Relaxed structures: ScN

One point defect at a time was put into ScN: N vacancy; Sc vacancy; F interstitial. The perfect cell has 32 atoms. Its lattice was held, and the atoms relaxed.

A neutral F interstitial in ScN (Fm-3m), 32-atom cell, relaxed in PBE:
{"group": "I-43m", "cell": {"a": 9.023}, "sites": [["F", "2a", 0, 0, 0], ["N", "8c", 0.1433, 0.1433, 0.8567], ["N", "24g", 0.1231, 0.1231, 0.3728], ["Sc", "8c", 0.1299, 0.1299, 0.1299], ["Sc", "24g", 0.1248, 0.3744, 0.3744]]}
